Relaxed structures: La2Cu4Zn3In

One point defect at a time was put into La2Cu4Zn3In: Cu vacancy (site 2 of 3); Cu vacancy (site 3 of 3). The perfect cell has 30 atoms. Its lattice was held, and the atoms relaxed.

La2Cu4Zn3In (P-4m2), relaxed in r2SCAN (VASP):
{"group": "P-4m2", "cell": {"a": 4.418, "c": 9.748}, "sites": [["Cu", "1a", 0, 0, 0], ["Cu", "1b", 0.5, 0.5, 0], ["Cu", "2g", 0, 0.5, 0.3587], ["In", "1d", 0, 0, 0.5], ["La", "2g", 0, 0.5, 0.7655], ["Zn", "1c", 0.5, 0.5, 0.5], ["Zn", "2g", 0, 0.5, 0.1113]]}

La2Cu4Zn3In (P-4m2), relaxed in PBEsol (VASP):
{"group": "P-4m2", "cell": {"a": 4.374, "c": 9.67}, "sites": [["Cu", "1a", 0, 0, 0], ["Cu", "1b", 0.5, 0.5, 0], ["Cu", "2g", 0, 0.5, 0.3595], ["In", "1d", 0, 0, 0.5], ["La", "2g", 0, 0.5, 0.7663], ["Zn", "1c", 0.5, 0.5, 0.5], ["Zn", "2g", 0, 0.5, 0.1128]]}

A neutral Cu vacancy (site 2 of 3) in La2Cu4Zn3In (P-4m2), 30-atom cell, relaxed in r2SCAN (VASP):
{"group": "C222", "cell": {"a": 6.247, "b": 18.742, "c": 9.748}, "sites": [["Cu", "2a", 0, 0, 0], ["Cu", "4g", 0, 0.1666, 0], ["Cu", "4g", 0, 0.3291, 0], ["Cu", "4k", 0.25, 0.25, 0.3633], ["Cu", "8l", 0.2454, 0.419, 0.6474], ["In", "2d", 0, 0, 0.5], ["In", "4h", 0, 0.3357, 0.5], ["La", "4k", 0.25, 0.25, 0.7646], ["La", "8l", 0.2471, 0.0825, 0.2318], ["Zn", "2c", 0, 0.5, 0.5], ["Zn", "4h", 0, 0.164, 0.5], ["Zn", "4k", 0.25, 0.25, 0.1169], ["Zn", "8l", 0.2338, 0.4199, 0.8977]]}

A neutral Cu vacancy (site 2 of 3) in La2Cu4Zn3In (P-4m2), 30-atom cell, relaxed in PBEsol (VASP):
{"group": "C222", "cell": {"a": 6.186, "b": 18.557, "c": 9.67}, "sites": [["Cu", "2a", 0, 0, 0], ["Cu", "4g", 0, 0.1629, 0], ["Cu", "4g", 0, 0.3293, 0], ["Cu", "4k", 0.25, 0.25, 0.3622], ["Cu", "8l", 0.2447, 0.419, 0.649], ["In", "2d", 0, 0, 0.5], ["In", "4h", 0, 0.3354, 0.5], ["La", "4k", 0.25, 0.25, 0.7674], ["La", "8l", 0.2419, 0.0835, 0.2339], ["Zn", "2c", 0, 0.5, 0.5], ["Zn", "4h", 0, 0.1647, 0.5], ["Zn", "4k", 0.25, 0.25, 0.1154], ["Zn", "8l", 0.2217, 0.4238, 0.9004]]}

A neutral Cu vacancy (site 3 of 3) in La2Cu4Zn3In (P-4m2), 30-atom cell, relaxed in r2SCAN (VASP):
29
Lattice="-4.4175 -4.4175 0 0 0 -9.7477 4.4175 -8.8351 0" pbc="T T T"
Cu -2.209 -6.626 -9.645
Cu 0 -4.418 -9.626
Zn 2.209 -8.835 -8.722
Zn -2.17 -8.89 -8.616
Zn -2.248 -4.362 -8.616
La 0.046 -6.745 -7.458
La -0.046 -2.09 -7.458
La 0 -11.044 -7.395
Cu -2.16 -8.843 -6.188
Cu -2.257 -4.41 -6.188
Cu 2.209 -8.835 -6.143
Zn -2.209 -6.626 -4.858
In 0 -4.418 -4.878
Zn 2.202 -6.611 -4.806
Zn -2.202 -2.224 -4.806
In 0.027 -13.035 -4.64
In -0.027 -9.052 -4.64
Cu 0.021 -6.667 -3.448
Cu -0.021 -2.168 -3.448
Zn 0 -11.044 -2.208
La 2.209 -8.835 -2.233
La -2.077 -4.549 -2.192
La 2.077 -4.286 -2.192
Zn 0.131 -6.737 -0.943
Zn -0.131 -2.098 -0.943
Cu 0.014 -12.85 -0.156
Cu 1.82 -11.063 -0.175
Cu -0.014 -9.238 -0.156
Cu 2.598 -6.607 -0.175

A neutral Cu vacancy (site 3 of 3) in La2Cu4Zn3In (P-4m2), 30-atom cell, relaxed in PBEsol (VASP):
29
Lattice="-4.374 -4.374 0 0 0 -9.6704 4.374 -8.748 0" pbc="T T T"
Cu -2.187 -6.561 -9.568
Cu 0 -4.374 -9.555
Zn 2.187 -8.748 -8.641
Zn -2.145 -8.807 -8.543
Zn -2.229 -4.315 -8.543
La 0.048 -6.674 -7.399
La -0.048 -2.074 -7.399
La 0 -10.935 -7.342
Cu -2.132 -8.753 -6.137
Cu 2.187 -8.748 -6.103
Cu -2.242 -4.369 -6.137
Zn -2.187 -6.561 -4.815
Zn 2.186 -6.55 -4.758
In 0 -4.374 -4.841
Zn -2.186 -2.198 -4.758
In 0.022 -12.891 -4.595
In -0.022 -8.979 -4.595
Cu 0.02 -6.607 -3.42
Cu -0.02 -2.141 -3.42
Zn 0 -10.935 -2.206
La 2.187 -8.748 -2.215
La -2.049 -4.51 -2.173
La 2.049 -4.238 -2.173
Zn 0.128 -6.679 -0.937
Zn -0.128 -2.069 -0.937
Cu 0.013 -12.729 -0.163
Cu 1.802 -10.952 -0.181
Cu -0.013 -9.141 -0.163
Cu 2.572 -6.544 -0.181
